Relaxed structures: KLaAu4O8

Biaxial strain was applied to KLaAu4O8 in the (001) plane. Positive strain is tensile. The atoms and the rest of the lattice relaxed, so that the only stress is the imposed one.

KLaAu4O8 (I-4), -1% biaxial strain in the (001) plane, relaxed in PBEsol (Quantum ESPRESSO):
{"group": "I-4", "cell": {"a": 6.148, "c": 10.243}, "sites": [["Au", "8g", 0.0108, 0.7507, 0.6245], ["K", "2a", 0, 0, 0], ["La", "2c", 0, 0.5, 0.25], ["O", "8g", 0.1307, 0.2876, 0.4492], ["O", "8g", 0.1675, 0.7755, 0.7951]]}

KLaAu4O8 (I-4), +1% biaxial strain in the (001) plane, relaxed in PBEsol (Quantum ESPRESSO):
{"group": "I-4", "cell": {"a": 6.272, "c": 10.101}, "sites": [["Au", "8g", 0.0121, 0.7516, 0.6248], ["K", "2a", 0, 0, 0], ["La", "2c", 0, 0.5, 0.25], ["O", "8g", 0.1312, 0.2848, 0.4484], ["O", "8g", 0.1725, 0.7713, 0.7957]]}

KLaAu4O8 (I-4), +2% biaxial strain in the (001) plane, relaxed in PBEsol (Quantum ESPRESSO):
{"group": "I-4", "cell": {"a": 6.334, "c": 10.03}, "sites": [["Au", "8g", 0.0127, 0.752, 0.625], ["K", "2a", 0, 0, 0], ["La", "2c", 0, 0.5, 0.25], ["O", "8g", 0.1308, 0.2833, 0.4478], ["O", "8g", 0.1744, 0.7693, 0.7962]]}

KLaAu4O8 (I-4), +2% biaxial strain in the (001) plane, other dimensions held, relaxed in PBEsol (Quantum ESPRESSO):
{"group": "I-4", "cell": {"a": 6.334, "c": 10.172}, "sites": [["Au", "8g", 0.0129, 0.7522, 0.6249], ["K", "2a", 0, 0, 0], ["La", "2c", 0, 0.5, 0.25], ["O", "8g", 0.1308, 0.2825, 0.4493], ["O", "8g", 0.1762, 0.7683, 0.794]]}
